Trigonal Mg2ZnPb3Se3Te3 from first principles

Mg2ZnPb3Se3Te3 was modelled from MgCdSeTe (R3m) by replacing 33.3% of the Mg by Zn in an ordered pattern, then replacing Cd by Pb.

Method
HSE06: hybrid DFT (our DFT code), gave the structure
r2SCAN: meta-GGA DFT (our DFT code), relaxed for itself
PET-MAD-S 1.6: machine-learned potential, relaxed for itself

Computing times, on virtual CPUs of a shared AMD EPYC server
Method | k-points | One run
HSE06 (our DFT code) | 2×2×2 | 1.7 min on 1 CPU
r2SCAN (our DFT code) | 4×4×4 | 2.2 min on 2 CPUs
rSCAN (VASP) | 4×4×4 | not given
mTASK (VASP) | 4×4×4 | not given
HISS (our DFT code) | 2×2×2 | 1.7 min on 1 CPU
PET-MAD-S 1.6 | n/a | under 1 s on 1 CPU
One run is the wall time to compute the 12-atom cell from scratch, at fixed geometry with those k-points, plus any analysis of its bands, orbitals and charges, which differs between methods. Semilocal runs correct the energies, forces and stresses of HSE06 (our DFT code) and HISS (our DFT code) for a coarse k-mesh, and a single run's time leaves them out.

An atom moved by 0.9 Å as the cell relaxed, so its bonds may not be those that it was built with. The cell's proportions changed by 42% as it relaxed. Spin-orbit coupling is left out of the properties listed below, though the crystal holds Pb and Te. The HSE06 k-mesh is coarse, which can put its gap about 0.05 eV off.

Structure
The crystal is trigonal (P31m). Its primitive cell in POSCAR format:
Mg2ZnPb3Se3Te3
1.0
-1.1135 -0.6429 -7.663
-0.0444 7.4207 -0.616
6.3599 3.6719 -1.2321
Zn Mg Se Pb Te
1 2 3 3 3
Direct
0.0042 0 0.9305
0.0011 0.3333 0.2639
0.0011 0.6667 0.5972
0.1007 0.3243 0.6063
0.1007 0.6757 0.9306
0.1007 0 0.2548
0.4216 0.3283 0.9305
0.4216 0.6717 0.2589
0.4216 0 0.6022
0.65 0 0.9306
0.6383 0.3333 0.2639
0.6383 0.6667 0.5972

Properties
Property | Method and value
Band gap (eV) | HSE06 gives 1.50, r2SCAN gives 1.28
Formation energy (eV/atom) | HSE06 gives −0.726, r2SCAN gives −0.759, PET-MAD-S 1.6 gives −0.777
Volume per atom (Å³) | HSE06 gives 31.09, r2SCAN gives 31.09, PET-MAD-S 1.6 gives 31.21
Bulk modulus (GPa) | PET-MAD-S 1.6 gives 33

mTASK in the program VASP disagrees on the band gap, giving 2.18 eV. PBEsol in our DFT code disagrees on the band gap, giving 0.70 eV.

Stability
At 0 K, HSE06 finds no imaginary vibration at the zone centre.